Relaxed structures: PtSeTe

The amount of In in PtSeTe was varied, by putting it in place of one Pt atom (next to 6 Se) in cells of 36, 24 and 12 atoms. In each cell the atoms and the lattice relaxed.

PtSeTe (C2/m), relaxed in rev-vdW-DF2 (VASP):
{"group": "C2/m", "cell": {"a": 12.367, "b": 3.931, "c": 12.278, "beta": 112.83}, "sites": [["Pt", "2b", 0, 0.5, 0], ["Pt", "2c", 0, 0, 0.5], ["Pt", "4i", 0.2414, 0.5, 0.7425], ["Se", "4i", 0.0988, 0, 0.7247], ["Se", "4i", 0.14, 0.5, 0.5163], ["Te", "4i", 0.1048, 0.5, 0.2404], ["Te", "4i", 0.1539, 0, 0.0206]]}

In substituting for Pt (next to 6 Se) in PtSeTe (C2/m), 8.33% In, relaxed in r2SCAN+D3(BJ) (VASP):
{"group": "C2/m", "cell": {"a": 12.64, "b": 11.698, "c": 12.457, "beta": 114.71}, "sites": [["In", "2c", 0, 0, 0.5], ["Pt", "2b", 0, 0.5, 0], ["Pt", "4g", 0, 0.1662, 0], ["Pt", "4h", 0, 0.3353, 0.5], ["Pt", "4i", 0.2417, 0.5, 0.7401], ["Pt", "8j", 0.242, 0.1683, 0.7446], ["Se", "4i", 0.1082, 0, 0.7401], ["Se", "4i", 0.1376, 0.5, 0.5153], ["Se", "8j", 0.1021, 0.3348, 0.7227], ["Se", "8j", 0.145, 0.1788, 0.5197], ["Te", "4i", 0.1101, 0.5, 0.2383], ["Te", "4i", 0.1526, 0, 0.0248], ["Te", "8j", 0.1077, 0.1662, 0.2394], ["Te", "8j", 0.1508, 0.3329, 0.0207]]}

In substituting for Pt (next to 6 Se) in PtSeTe (C2/m), 8.33% In, relaxed in rev-vdW-DF2 (VASP):
{"group": "C2/m", "cell": {"a": 12.51, "b": 11.827, "c": 12.337, "beta": 113.21}, "sites": [["In", "2c", 0, 0, 0.5], ["Pt", "2b", 0, 0.5, 0], ["Pt", "4g", 0, 0.1661, 0], ["Pt", "4h", 0, 0.3357, 0.5], ["Pt", "4i", 0.2427, 0.5, 0.7402], ["Pt", "8j", 0.2431, 0.1683, 0.7446], ["Se", "4i", 0.1086, 0, 0.7421], ["Se", "4i", 0.1392, 0.5, 0.5138], ["Se", "8j", 0.1017, 0.335, 0.7247], ["Se", "8j", 0.1467, 0.1792, 0.5184], ["Te", "4i", 0.1071, 0.5, 0.2404], ["Te", "4i", 0.1533, 0, 0.0232], ["Te", "8j", 0.105, 0.1661, 0.2411], ["Te", "8j", 0.1514, 0.333, 0.0191]]}

In substituting for Pt (next to 6 Se) in PtSeTe (C2/m), 12.5% In, relaxed in r2SCAN+D3(BJ) (VASP):
{"group": "P-1", "cell": {"a": 6.55, "b": 7.84, "c": 11.569, "alpha": 80.13, "beta": 81.53, "gamma": 72.67}, "sites": [["In", "1f", 0.5, 0, 0.5], ["Pt", "1h", 0.5, 0.5, 0.5], ["Pt", "2i", 0.0006, 0.2498, 0.9998], ["Pt", "2i", 0.2537, 0.8698, 0.2583], ["Pt", "2i", 0.2564, 0.373, 0.2563], ["Se", "2i", 0.2194, 0.8053, 0.4837], ["Se", "2i", 0.2271, 0.3386, 0.481], ["Se", "2i", 0.48, 0.9459, 0.7388], ["Se", "2i", 0.4832, 0.4483, 0.7219], ["Te", "2i", 0.0259, 0.8044, 0.7609], ["Te", "2i", 0.0287, 0.3034, 0.7601], ["Te", "2i", 0.2813, 0.4248, 0.0219], ["Te", "2i", 0.2813, 0.9237, 0.0244]]}

In substituting for Pt (next to 6 Se) in PtSeTe (C2/m), 12.5% In, relaxed in rev-vdW-DF2 (VASP):
{"group": "P-1", "cell": {"a": 6.505, "b": 7.925, "c": 11.64, "alpha": 80.11, "beta": 80.48, "gamma": 72.34}, "sites": [["In", "1f", 0.5, 0, 0.5], ["Pt", "1h", 0.5, 0.5, 0.5], ["Pt", "2i", 0.0005, 0.2499, 0], ["Pt", "2i", 0.2534, 0.8698, 0.2579], ["Pt", "2i", 0.256, 0.373, 0.2557], ["Se", "2i", 0.215, 0.8051, 0.484], ["Se", "2i", 0.2223, 0.34, 0.4813], ["Se", "2i", 0.4767, 0.9464, 0.7405], ["Se", "2i", 0.4793, 0.4493, 0.7234], ["Te", "2i", 0.0314, 0.8034, 0.76], ["Te", "2i", 0.0339, 0.3024, 0.7595], ["Te", "2i", 0.2844, 0.9232, 0.0231], ["Te", "2i", 0.2845, 0.4241, 0.0203]]}

In substituting for Pt (next to 6 Se) in PtSeTe (C2/m), 25% In, relaxed in r2SCAN+D3(BJ) (VASP) (doubtful: two programs disagree under rev-vdW-DF2):
12
Lattice="0 -3.9477 0 -6.227 1.9739 0.4192 0.2983 1.9739 -11.5402" pbc="T T T"
Te -1.456 1.974 -11.138
Pt -1.354 -1.974 -8.495
Te -5.821 1.974 -8.407
Se -3.006 0 -8.31
Se -1.138 -1.974 -5.952
In -2.964 0 -5.56
Se -4.791 1.974 -5.169
Se -2.923 0 -2.811
Te -0.108 -1.974 -2.714
Pt -4.575 1.974 -2.626
Te -4.473 -1.974 0.017
Pt 0 -1.974 0

In substituting for Pt (next to 6 Se) in PtSeTe (C2/m), 25% In, relaxed in rev-vdW-DF2 (VASP) (doubtful: two programs disagree under rev-vdW-DF2):
12
Lattice="0 -3.9853 0 -6.1889 1.9927 0.4822 0.4097 1.9927 -11.5944" pbc="T T T"
Te -1.35 1.993 -11.187
Pt -1.249 -1.993 -8.521
Te -5.66 1.993 -8.375
Se -2.913 0 -8.338
Se -1.037 -1.993 -5.955
In -2.89 0 -5.556
Se -4.742 1.993 -5.157
Se -2.866 0 -2.775
Te -0.12 -1.993 -2.737
Pt -4.53 1.993 -2.592
Pt 0 -1.993 0
Te -4.429 -1.993 0.075
